Relaxed structures: Ta6Mo5Co

In Ta6Mo5Co, a fraction x of the Mo atoms was replaced by W. Every composition used one cell of 12 atoms with 5 of these sites, and the atoms and the lattice relaxed.

Ta6Mo5Co (Immm), relaxed in PBEsol:
{"group": "Immm", "cell": {"a": 4.488, "b": 6.333, "c": 13.45}, "sites": [["Co", "2c", 0, 0, 0.5], ["Mo", "2b", 0, 0.5, 0.5], ["Mo", "4i", 0, 0, 0.1668], ["Mo", "4j", 0, 0.5, 0.1638], ["Ta", "4g", 0, 0.2512, 0], ["Ta", "8l", 0, 0.2497, 0.3341]]}

Ta6Mo5Co (Immm), relaxed in r2SCAN+rVV10:
{"group": "Immm", "cell": {"a": 4.501, "b": 6.354, "c": 13.506}, "sites": [["Co", "2c", 0, 0, 0.5], ["Mo", "2b", 0, 0.5, 0.5], ["Mo", "4i", 0, 0, 0.1668], ["Mo", "4j", 0, 0.5, 0.1635], ["Ta", "4g", 0, 0.251, 0], ["Ta", "8l", 0, 0.2498, 0.3341]]}

Ta6Mo5Co (Immm), relaxed in HSE06:
{"group": "Immm", "cell": {"a": 4.494, "b": 6.359, "c": 13.549}, "sites": [["Co", "2c", 0, 0, 0.5], ["Mo", "2b", 0, 0.5, 0.5], ["Mo", "4i", 0, 0, 0.1669], ["Mo", "4j", 0, 0.5, 0.1627], ["Ta", "4g", 0, 0.2496, 0], ["Ta", "8l", 0, 0.2503, 0.3337]]}

Ta6Mo5Co (Immm), relaxed in HSE12:
{"group": "Immm", "cell": {"a": 4.485, "b": 6.358, "c": 13.56}, "sites": [["Co", "2c", 0, 0, 0.5], ["Mo", "2b", 0, 0.5, 0.5], ["Mo", "4i", 0, 0, 0.167], ["Mo", "4j", 0, 0.5, 0.1622], ["Ta", "4g", 0, 0.2492, 0], ["Ta", "8l", 0, 0.2504, 0.3336]]}

Ta6Mo3W2Co (Immm), relaxed in PBEsol:
{"group": "Immm", "cell": {"a": 4.5, "b": 6.342, "c": 13.464}, "sites": [["Co", "2c", 0, 0, 0.5], ["Mo", "2b", 0, 0.5, 0.5], ["Mo", "4i", 0, 0, 0.167], ["Ta", "4g", 0, 0.2499, 0], ["Ta", "8l", 0, 0.2502, 0.3344], ["W", "4j", 0, 0.5, 0.1645]]}

Ta6Mo3W2Co (Immm), relaxed in HSE12:
{"group": "Immm", "cell": {"a": 4.511, "b": 6.363, "c": 13.567}, "sites": [["Co", "2c", 0, 0, 0.5], ["Mo", "2b", 0, 0.5, 0.5], ["Mo", "4i", 0, 0, 0.1673], ["Ta", "4g", 0, 0.2478, 0], ["Ta", "8l", 0, 0.2512, 0.334], ["W", "4j", 0, 0.5, 0.1633]]}

Ta6Mo2W3Co (Immm), relaxed in PBEsol:
{"group": "Immm", "cell": {"a": 4.501, "b": 6.353, "c": 13.475}, "sites": [["Co", "2c", 0, 0, 0.5], ["Mo", "4i", 0, 0, 0.1666], ["Ta", "4g", 0, 0.2511, 0], ["Ta", "8l", 0, 0.2496, 0.334], ["W", "2b", 0, 0.5, 0.5], ["W", "4j", 0, 0.5, 0.1649]]}

Ta6Mo2W3Co (Immm), relaxed in r2SCAN+rVV10:
{"group": "Immm", "cell": {"a": 4.513, "b": 6.371, "c": 13.526}, "sites": [["Co", "2c", 0, 0, 0.5], ["Mo", "4i", 0, 0, 0.1665], ["Ta", "4g", 0, 0.251, 0], ["Ta", "8l", 0, 0.2497, 0.3339], ["W", "2b", 0, 0.5, 0.5], ["W", "4j", 0, 0.5, 0.1646]]}

Ta6Mo2W3Co (Immm), relaxed in HSE06:
{"group": "Immm", "cell": {"a": 4.518, "b": 6.377, "c": 13.571}, "sites": [["Co", "2c", 0, 0, 0.5], ["Mo", "4i", 0, 0, 0.1665], ["Ta", "4g", 0, 0.2498, 0], ["Ta", "8l", 0, 0.2503, 0.3335], ["W", "2b", 0, 0.5, 0.5], ["W", "4j", 0, 0.5, 0.1642]]}

Ta6Mo2W3Co (Immm), relaxed in HSE12:
{"group": "Immm", "cell": {"a": 4.515, "b": 6.376, "c": 13.575}, "sites": [["Co", "2c", 0, 0, 0.5], ["Mo", "4i", 0, 0, 0.1666], ["Ta", "4g", 0, 0.2496, 0], ["Ta", "8l", 0, 0.2504, 0.3334], ["W", "2b", 0, 0.5, 0.5], ["W", "4j", 0, 0.5, 0.164]]}

Ta6MoW4Co (Imm2), relaxed in PBEsol:
{"group": "Imm2", "cell": {"a": 4.504, "b": 6.357, "c": 13.485}, "sites": [["Co", "2a", 0, 0, 0.5004], ["Mo", "2a", 0, 0, 0.1663], ["Ta", "4d", 0, 0.2487, 0.334], ["Ta", "4d", 0, 0.2499, 0.6656], ["Ta", "4d", 0, 0.2516, 0.0003], ["W", "2a", 0, 0, 0.8335], ["W", "2b", 0, 0.5, 0.1654], ["W", "2b", 0, 0.5, 0.4994], ["W", "2b", 0, 0.5, 0.8351]]}

Ta6MoW4Co (Imm2), relaxed in HSE12:
{"group": "Imm2", "cell": {"a": 4.519, "b": 6.387, "c": 13.582}, "sites": [["Co", "2a", 0, 0, 0.5003], ["Mo", "2a", 0, 0, 0.1662], ["Ta", "4d", 0, 0.2489, 0.3335], ["Ta", "4d", 0, 0.2505, 0.0005], ["Ta", "4d", 0, 0.2509, 0.666], ["W", "2a", 0, 0, 0.8336], ["W", "2b", 0, 0.5, 0.1649], ["W", "2b", 0, 0.5, 0.4992], ["W", "2b", 0, 0.5, 0.8359]]}

Ta6W5Co (Immm), relaxed in PBEsol:
{"group": "Immm", "cell": {"a": 4.508, "b": 6.362, "c": 13.495}, "sites": [["Co", "2c", 0, 0, 0.5], ["Ta", "4g", 0, 0.2522, 0], ["Ta", "8l", 0, 0.2491, 0.3344], ["W", "2b", 0, 0.5, 0.5], ["W", "4i", 0, 0, 0.1662], ["W", "4j", 0, 0.5, 0.1654]]}

Ta6W5Co (Immm), relaxed in r2SCAN+rVV10:
{"group": "Immm", "cell": {"a": 4.519, "b": 6.381, "c": 13.538}, "sites": [["Co", "2c", 0, 0, 0.5], ["Ta", "4g", 0, 0.2521, 0], ["Ta", "8l", 0, 0.2492, 0.3343], ["W", "2b", 0, 0.5, 0.5], ["W", "4i", 0, 0, 0.1662], ["W", "4j", 0, 0.5, 0.1653]]}

Ta6W5Co (Immm), relaxed in HSE06:
{"group": "Immm", "cell": {"a": 4.525, "b": 6.395, "c": 13.586}, "sites": [["Co", "2c", 0, 0, 0.5], ["Ta", "4g", 0, 0.2514, 0], ["Ta", "8l", 0, 0.2494, 0.3341], ["W", "2b", 0, 0.5, 0.5], ["W", "4i", 0, 0, 0.1661], ["W", "4j", 0, 0.5, 0.1651]]}

Ta6W5Co (Immm), relaxed in HSE12:
{"group": "Immm", "cell": {"a": 4.523, "b": 6.394, "c": 13.592}, "sites": [["Co", "2c", 0, 0, 0.5], ["Ta", "4g", 0, 0.2513, 0], ["Ta", "8l", 0, 0.2494, 0.3341], ["W", "2b", 0, 0.5, 0.5], ["W", "4i", 0, 0, 0.1661], ["W", "4j", 0, 0.5, 0.1649]]}
